Relaxed structures: CaPb2Te3

Films of CaPb2Te3 with (010) faces were cut to different thicknesses. Each has the bulk's composition, and bare surfaces. The in-plane lattice was held at the bulk's, and all atoms relaxed.

CaPb2Te3 (Immm), relaxed in r2SCAN+rVV10:
{"group": "Immm", "cell": {"a": 4.558, "b": 6.449, "c": 13.724}, "sites": [["Ca", "2a", 0, 0, 0], ["Pb", "4i", 0, 0, 0.3326], ["Te", "2d", 0, 0.5, 0], ["Te", "4j", 0, 0.5, 0.3375]]}

The (010) surface of CaPb2Te3 (Immm), 6.4 Å film, relaxed in HSE06:
12
Lattice="13.7782 0 0 0 4.5811 0 0 0 16.2001" pbc="T T F"
Te 0 0 6.248
Te 4.712 0 6.561
Te 9.066 0 6.561
Pb 2.246 2.291 6.633
Pb 11.532 2.291 6.633
Ca 6.889 2.291 6.884
Ca 0 0 9.316
Pb 4.643 0 9.567
Pb 9.136 0 9.567
Te 2.177 2.291 9.639
Te 11.601 2.291 9.639
Te 6.889 2.291 9.952

The (010) surface of CaPb2Te3 (Immm), 6.4 Å film, relaxed in PBEsol:
12
Lattice="13.6181 0 0 0 4.5256 0 0 0 16.2001" pbc="T T F"
Te 0 0 6.268
Te 4.652 0 6.54
Te 8.966 0 6.54
Pb 2.23 2.263 6.661
Pb 11.388 2.263 6.661
Ca 6.809 2.263 6.893
Ca 0 0 9.307
Pb 4.579 0 9.54
Pb 9.039 0 9.54
Te 2.157 2.263 9.66
Te 11.461 2.263 9.66
Te 6.809 2.263 9.933

The (010) surface of CaPb2Te3 (Immm), 6.4 Å film, relaxed in r2SCAN:
12
Lattice="13.8068 0 0 0 4.588 0 0 0 16.2001" pbc="T T F"
Te 0 0 6.248
Te 4.726 0 6.555
Te 9.081 0 6.555
Pb 2.254 2.294 6.63
Pb 11.553 2.294 6.63
Ca 6.903 2.294 6.883
Ca 0 0 9.318
Pb 4.65 0 9.57
Pb 9.157 0 9.57
Te 2.177 2.294 9.645
Te 11.63 2.294 9.645
Te 6.903 2.294 9.952

The (010) surface of CaPb2Te3 (Immm), 6.4 Å film, relaxed in r2SCAN+rVV10:
12
Lattice="13.7236 0 0 0 4.558 0 0 0 16.2001" pbc="T T F"
Te 0 0 6.256
Te 4.694 0 6.554
Te 9.03 0 6.554
Pb 2.243 2.279 6.635
Pb 11.48 2.279 6.635
Ca 6.862 2.279 6.88
Ca 0 0 9.32
Pb 4.618 0 9.565
Pb 9.105 0 9.565
Te 2.168 2.279 9.646
Te 11.555 2.279 9.646
Te 6.862 2.279 9.945

The (010) surface of CaPb2Te3 (Immm), 9.6 Å film, relaxed in HSE06:
18
Lattice="13.7782 0 0 0 4.5811 0 0 0 19.4003" pbc="T T F"
Te 4.658 0 6.434
Te 9.121 0 6.434
Te 0 0 6.529
Pb 2.314 2.291 6.603
Ca 6.889 2.291 6.609
Pb 11.464 2.291 6.603
Ca 0 0 9.7
Pb 4.633 0 9.7
Pb 9.145 0 9.7
Te 2.265 2.291 9.7
Te 6.889 2.291 9.7
Te 11.513 2.291 9.7
Pb 2.314 2.291 12.797
Ca 6.889 2.291 12.792
Pb 11.464 2.291 12.797
Te 0 0 12.871
Te 4.658 0 12.967
Te 9.121 0 12.967

The (010) surface of CaPb2Te3 (Immm), 9.6 Å film, relaxed in PBEsol:
18
Lattice="13.6181 0 0 0 4.5256 0 0 0 19.4003" pbc="T T F"
Te 4.603 0 6.468
Te 9.015 0 6.468
Te 0 0 6.552
Pb 2.289 2.263 6.63
Ca 6.809 2.263 6.644
Pb 11.329 2.263 6.63
Ca 0 0 9.7
Pb 4.573 0 9.7
Pb 9.045 0 9.7
Te 2.236 2.263 9.7
Te 6.809 2.263 9.7
Te 11.382 2.263 9.7
Te 0 0 12.848
Pb 2.289 2.263 12.77
Ca 6.809 2.263 12.756
Pb 11.329 2.263 12.77
Te 4.603 0 12.933
Te 9.015 0 12.933

The (010) surface of CaPb2Te3 (Immm), 9.6 Å film, relaxed in r2SCAN:
18
Lattice="13.8068 0 0 0 4.588 0 0 0 19.4003" pbc="T T F"
Te 4.674 0 6.425
Te 9.133 0 6.425
Te 0 0 6.524
Pb 2.321 2.294 6.597
Ca 6.903 2.294 6.605
Pb 11.486 2.294 6.597
Ca 0 0 9.7
Pb 4.64 0 9.7
Pb 9.166 0 9.7
Te 2.263 2.294 9.7
Te 6.903 2.294 9.7
Te 11.544 2.294 9.7
Pb 2.321 2.294 12.804
Ca 6.903 2.294 12.795
Pb 11.486 2.294 12.804
Te 0 0 12.877
Te 4.674 0 12.975
Te 9.133 0 12.975

The (010) surface of CaPb2Te3 (Immm), 9.6 Å film, relaxed in r2SCAN+rVV10:
18
Lattice="13.7236 0 0 0 4.558 0 0 0 19.4003" pbc="T T F"
Te 4.644 0 6.442
Te 9.08 0 6.442
Te 0 0 6.535
Pb 2.306 2.279 6.607
Ca 6.862 2.279 6.614
Pb 11.417 2.279 6.607
Ca 0 0 9.7
Pb 4.611 0 9.7
Pb 9.113 0 9.7
Te 2.249 2.279 9.7
Te 6.862 2.279 9.7
Te 11.475 2.279 9.7
Pb 2.306 2.279 12.793
Ca 6.862 2.279 12.787
Pb 11.417 2.279 12.793
Te 0 0 12.865
Te 4.644 0 12.958
Te 9.08 0 12.958

The (010) surface of CaPb2Te3 (Immm), 12.8 Å film, relaxed in HSE06:
24
Lattice="13.7782 0 0 0 4.5811 0 0 0 22.6004" pbc="T T F"
Te 0 0 6.367
Te 4.704 0 6.425
Te 9.074 0 6.425
Pb 2.255 2.291 6.561
Pb 11.523 2.291 6.561
Ca 6.889 2.291 6.723
Ca 0 0 9.517
Pb 4.602 0 9.494
Pb 9.176 0 9.494
Te 2.245 2.291 9.579
Te 11.533 2.291 9.579
Te 6.889 2.291 9.822
Te 0 0 12.778
Te 4.644 0 13.022
Te 9.134 0 13.022
Pb 2.287 2.291 13.107
Ca 6.889 2.291 13.083
Pb 11.491 2.291 13.107
Ca 0 0 15.878
Pb 4.634 0 16.04
Pb 9.144 0 16.04
Te 2.185 2.291 16.175
Te 6.889 2.291 16.234
Te 11.593 2.291 16.175

The (010) surface of CaPb2Te3 (Immm), 12.8 Å film, relaxed in PBEsol:
24
Lattice="13.6181 0 0 0 4.5256 0 0 0 22.6004" pbc="T T F"
Te 0 0 6.429
Te 4.641 0 6.459
Te 8.977 0 6.459
Pb 2.244 2.263 6.648
Pb 11.374 2.263 6.648
Ca 6.809 2.263 6.774
Ca 0 0 9.544
Pb 4.545 0 9.534
Pb 9.073 0 9.534
Te 2.22 2.263 9.666
Te 11.398 2.263 9.666
Te 6.809 2.263 9.841
Te 0 0 12.759
Te 4.589 0 12.934
Te 9.029 0 12.934
Pb 2.264 2.263 13.067
Ca 6.809 2.263 13.057
Pb 11.354 2.263 13.067
Ca 0 0 15.826
Pb 4.565 0 15.953
Pb 9.053 0 15.953
Te 2.168 2.263 16.141
Te 11.45 2.263 16.141
Te 6.809 2.263 16.171

The (010) surface of CaPb2Te3 (Immm), 12.8 Å film, relaxed in r2SCAN:
24
Lattice="13.8068 0 0 0 4.588 0 0 0 22.6004" pbc="T T F"
Te 0 0 6.363
Te 4.719 0 6.413
Te 9.088 0 6.413
Pb 2.262 2.294 6.55
Pb 11.545 2.294 6.55
Ca 6.903 2.294 6.717
Ca 0 0 9.518
Pb 4.608 0 9.492
Pb 9.199 0 9.492
Te 2.244 2.294 9.579
Te 11.562 2.294 9.579
Te 6.903 2.294 9.819
Te 0 0 12.781
Te 4.659 0 13.022
Te 9.148 0 13.022
Pb 2.296 2.294 13.108
Ca 6.903 2.294 13.083
Pb 11.511 2.294 13.108
Ca 0 0 15.883
Pb 4.641 0 16.05
Pb 9.166 0 16.05
Te 2.185 2.294 16.187
Te 6.903 2.294 16.238
Te 11.622 2.294 16.187

The (010) surface of CaPb2Te3 (Immm), 12.8 Å film, relaxed in r2SCAN+rVV10:
24
Lattice="13.7236 0 0 0 4.558 0 0 0 22.6004" pbc="T T F"
Te 0 0 6.4
Te 4.684 0 6.439
Te 9.04 0 6.439
Pb 2.255 2.279 6.588
Pb 11.468 2.279 6.588
Ca 6.862 2.279 6.733
Ca 0 0 9.54
Pb 4.579 0 9.52
Pb 9.144 0 9.52
Te 2.233 2.279 9.616
Te 11.491 2.279 9.616
Te 6.862 2.279 9.828
Te 0 0 12.773
Te 4.629 0 12.984
Te 9.095 0 12.984
Pb 2.283 2.279 13.08
Ca 6.862 2.279 13.06
Pb 11.441 2.279 13.08
Ca 0 0 15.867
Pb 4.607 0 16.012
Pb 9.117 0 16.012
Te 2.178 2.279 16.162
Te 6.862 2.279 16.201
Te 11.546 2.279 16.162

The (010) surface of CaPb2Te3 (Immm), 16.0 Å film, relaxed in HSE06:
30
Lattice="13.7782 0 0 0 4.5811 0 0 0 25.8005" pbc="T T F"
Te 4.674 0 6.392
Te 9.104 0 6.392
Te 0 0 6.474
Pb 2.28 2.291 6.576
Ca 6.889 2.291 6.628
Pb 11.498 2.291 6.576
Ca 0 0 9.634
Pb 4.619 0 9.55
Pb 9.159 0 9.55
Te 2.251 2.291 9.636
Te 11.527 2.291 9.636
Te 6.889 2.291 9.724
Te 0 0 12.9
Te 4.628 0 12.9
Te 9.151 0 12.9
Pb 2.352 2.291 12.9
Ca 6.889 2.291 12.9
Pb 11.426 2.291 12.9
Te 6.889 2.291 16.077
Ca 0 0 16.166
Te 2.251 2.291 16.165
Te 11.527 2.291 16.165
Pb 4.619 0 16.25
Pb 9.159 0 16.25
Pb 2.28 2.291 19.224
Ca 6.889 2.291 19.172
Pb 11.498 2.291 19.224
Te 0 0 19.326
Te 4.674 0 19.409
Te 9.104 0 19.409

The (010) surface of CaPb2Te3 (Immm), 16.0 Å film, relaxed in PBEsol:
30
Lattice="13.6181 0 0 0 4.5256 0 0 0 25.8005" pbc="T T F"
Te 0 0 6.538
Te 4.617 0 6.459
Te 9.001 0 6.459
Pb 2.263 2.263 6.645
Pb 11.355 2.263 6.645
Ca 6.809 2.263 6.705
Pb 4.558 0 9.604
Pb 9.06 0 9.604
Ca 0 0 9.666
Te 2.224 2.263 9.689
Te 11.394 2.263 9.689
Te 6.809 2.263 9.766
Te 0 0 12.9
Te 4.579 0 12.9
Te 9.039 0 12.9
Pb 2.318 2.263 12.9
Ca 6.809 2.263 12.9
Pb 11.3 2.263 12.9
Te 6.809 2.263 16.035
Ca 0 0 16.134
Te 2.224 2.263 16.112
Te 11.394 2.263 16.112
Pb 4.558 0 16.196
Pb 9.06 0 16.196
Ca 6.809 2.263 19.095
Pb 2.263 2.263 19.156
Pb 11.355 2.263 19.156
Te 0 0 19.262
Te 4.617 0 19.342
Te 9.001 0 19.342

The (010) surface of CaPb2Te3 (Immm), 16.0 Å film, relaxed in r2SCAN:
30
Lattice="13.8068 0 0 0 4.588 0 0 0 25.8005" pbc="T T F"
Te 4.69 0 6.376
Te 9.117 0 6.376
Te 0 0 6.464
Pb 2.288 2.294 6.562
Ca 6.903 2.294 6.619
Pb 11.519 2.294 6.562
Pb 4.626 0 9.543
Pb 9.181 0 9.543
Ca 0 0 9.627
Te 2.25 2.294 9.63
Te 11.557 2.294 9.63
Te 6.903 2.294 9.718
Te 0 0 12.9
Te 4.645 0 12.9
Te 9.162 0 12.9
Pb 2.36 2.294 12.9
Ca 6.903 2.294 12.9
Pb 11.447 2.294 12.9
Te 6.903 2.294 16.082
Ca 0 0 16.174
Te 2.25 2.294 16.171
Te 11.557 2.294 16.171
Pb 4.626 0 16.258
Pb 9.181 0 16.258
Pb 2.288 2.294 19.239
Ca 6.903 2.294 19.182
Pb 11.519 2.294 19.239
Te 0 0 19.337
Te 4.69 0 19.425
Te 9.117 0 19.425

The (010) surface of CaPb2Te3 (Immm), 16.0 Å film, relaxed in r2SCAN+rVV10:
30
Lattice="13.7236 0 0 0 4.558 0 0 0 25.8005" pbc="T T F"
Te 4.658 0 6.412
Te 9.065 0 6.412
Te 0 0 6.5
Pb 2.277 2.279 6.595
Ca 6.862 2.279 6.647
Pb 11.447 2.279 6.595
Pb 4.595 0 9.573
Pb 9.128 0 9.573
Ca 0 0 9.651
Te 2.237 2.279 9.656
Te 6.862 2.279 9.738
Te 11.487 2.279 9.656
Te 0 0 12.9
Te 4.618 0 12.9
Te 9.106 0 12.9
Pb 2.343 2.279 12.9
Ca 6.862 2.279 12.9
Pb 11.381 2.279 12.9
Ca 0 0 16.149
Te 2.237 2.279 16.144
Te 6.862 2.279 16.062
Te 11.487 2.279 16.144
Pb 4.595 0 16.227
Pb 9.128 0 16.227
Pb 2.277 2.279 19.206
Ca 6.862 2.279 19.154
Pb 11.447 2.279 19.206
Te 0 0 19.301
Te 4.658 0 19.388
Te 9.065 0 19.388
